Computed properties of Au3Cd4 (Immm)

Au3Cd4 was modelled from Au3Ag4 (Immm) by replacing Ag by Cd.

Method
VASP relaxed the cell in r2SCAN, with PBE PAW potentials (Cd, Au), a 520 eV cutoff, Gaussian smearing of 0.1 eV. A copy was also relaxed with PBEsol (VASP) and the machine-learned potential PET-OMat-S.

Computing times, on virtual CPUs of a shared Intel Xeon server
Method | k-points | One run
r2SCAN (VASP) | 14×14×14 | 3.3 min on 16 CPUs
PBEsol (VASP) | 14×14×14 | 1.8 min on 6 CPUs
PET-OMat-S | n/a | under 1 s on 1 CPU
One run is the wall time to compute the 7-atom cell from scratch, at fixed geometry with those k-points, plus any analysis of its bands, orbitals and charges, which differs between methods.

The cell's proportions changed by 43% as it relaxed. To within 0.02 Å, the relaxed crystal has the higher symmetry I4/mmm. A machine-learned potential finds that this structure, once disturbed, distorts and gains at least 7 meV per atom. In a test of crystals so near a higher symmetry, about one in twenty had stopped over 1 meV per atom short of its minimum. The density of states is a broadened average over interpolated bands, and can be 20% or more from the value at the Fermi level itself.

Structure
The crystal is orthorhombic (Immm). Its primitive cell in extended XYZ format, in Å:
7
Lattice="-3.5445 0 0 0 0 -3.5456 1.7722 -10.7458 1.7728" pbc="T T T"
Cd -1.772 -4.54 -1.773
Cd 0 -6.206 0
Cd -1.772 -1.517 -1.773
Cd 0 -9.228 0
Au 0 0 0
Au -1.772 -7.663 -1.773
Au 0 -3.083 0

Properties
Property | r2SCAN | PBEsol | PET-OMat-S
Formation energy (eV/atom) | −0.171 | −0.147 | −0.157
Volume per atom (Å³) | 19.29 | 18.65 | 19.99
Bulk modulus (GPa) | n/a | n/a | 77
Density of states at E_F (states/eV per atom) | 0.26 | 0.26 | n/a

It has no band gap in r2SCAN.

Stability
At 0 K, PET-OMat-S finds a vibration that is very soft or unstable.